Relaxed structures: MoO3

The amount of Zr in MoO3 was varied, by putting it in place of one Mo atom in cells of 32 and 16 atoms. In each cell the atoms and the lattice relaxed.

Zr substituting for Mo in MoO3 (Pnma), 12.5% Zr, relaxed in r2SCAN+rVV10:
32
Lattice="0.1299 3.6957 3.9933 0.1299 -3.6957 3.9933 13.0712 0 0.5428" pbc="T T T"
O 3.047 0.924 1.178
O 1.718 0.924 1.776
Mo 7.892 0.924 2.083
O 11.991 -1.011 2.224
O 9.545 0.924 2.28
O 7.333 -0.917 2.435
O 5.574 0.924 2.481
O 3.486 -1.473 2.728
Mo 5.103 -0.935 2.877
Zr 1.797 -2.772 3.69
O 1.049 -0.837 3.681
O 1.049 2.685 3.681
Mo 11.888 -0.949 3.949
O 3.33 0.924 3.916
Mo 11.888 2.797 3.949
Mo 1.623 0.924 3.951
O 10.234 -0.995 4.244
O 12.339 0.924 4.155
O 10.234 2.842 4.244
O 12.492 -2.772 4.347
O 7.8 -2.772 4.36
O 7.751 0.924 4.352
O 5.345 -0.922 4.574
O 5.345 2.77 4.574
O 1.337 0.924 5.677
Mo 8.016 0.924 6.064
O 12.121 -0.837 6.218
O 9.675 0.924 6.219
O 7.462 -0.931 6.428
O 5.855 0.924 6.548
O 3.616 -0.375 6.721
Mo 5.233 -0.913 6.87

Zr substituting for Mo in MoO3 (Pnma), 12.5% Zr, relaxed in rVV10:
32
Lattice="0.1263 3.7359 4.0377 0.1263 -3.7359 4.0377 13.3411 0 0.5282" pbc="T T T"
O 3.105 0.934 1.178
O 1.752 0.934 1.788
Mo 8.059 0.934 2.101
O 12.239 -1.018 2.237
O 9.735 0.934 2.298
O 7.488 -0.925 2.451
O 5.66 0.934 2.495
O 3.558 -1.487 2.753
Mo 5.2 -0.95 2.885
Zr 1.826 -2.802 3.718
O 1.07 -0.845 3.717
O 1.07 2.713 3.717
Mo 12.127 -0.959 3.986
Mo 1.655 0.934 3.994
O 3.378 0.934 3.973
Mo 12.127 2.827 3.986
O 12.573 0.934 4.197
O 10.45 -1.017 4.273
O 10.45 2.885 4.273
O 7.961 -2.802 4.399
O 12.751 -2.802 4.381
O 7.901 0.934 4.389
O 5.444 -0.929 4.608
O 5.444 2.797 4.608
O 1.359 0.934 5.743
Mo 8.174 0.934 6.124
O 12.366 -0.85 6.275
O 9.857 0.934 6.267
O 7.615 -0.943 6.488
O 5.97 0.934 6.601
O 3.684 -0.381 6.791
Mo 5.327 -0.918 6.923

Zr substituting for Mo in MoO3 (Pnma), 25% Zr, relaxed in r2SCAN+rVV10:
16
Lattice="0 3.7258 0 -0.1687 0 4.1213 12.926 0 -0.7369" pbc="T T T"
O 12.103 0.931 -0.467
O 0.734 2.794 0.502
Zr 1.461 0.931 0.663
Mo 7.696 0.931 1.111
O 9.325 0.931 1.432
O 3.292 2.794 1.447
O 5.416 0.931 1.496
O 7.136 2.794 1.466
O 11.638 2.794 1.588
Mo 4.946 2.794 1.859
O 1.618 0.931 2.702
Mo 11.451 2.794 3.294
O 2.845 0.931 3.479
O 7.418 0.931 3.515
O 9.778 2.794 3.548
O 5.032 2.794 3.562

Zr substituting for Mo in MoO3 (Pnma), 25% Zr, relaxed in rVV10:
16
Lattice="0 3.7689 0 -0.173 0 4.1497 13.2469 0 -0.7423" pbc="T T T"
O 12.398 0.942 -0.466
O 0.743 2.827 0.508
Zr 1.472 0.942 0.661
Mo 7.889 0.942 1.131
O 9.544 0.942 1.445
O 5.553 0.942 1.493
O 3.392 2.827 1.457
O 7.324 2.827 1.478
O 11.925 2.827 1.598
Mo 5.071 2.827 1.848
O 1.674 0.942 2.711
Mo 11.728 2.827 3.327
O 2.907 0.942 3.533
O 7.603 0.942 3.539
O 5.162 2.827 3.577
O 10.033 2.827 3.57
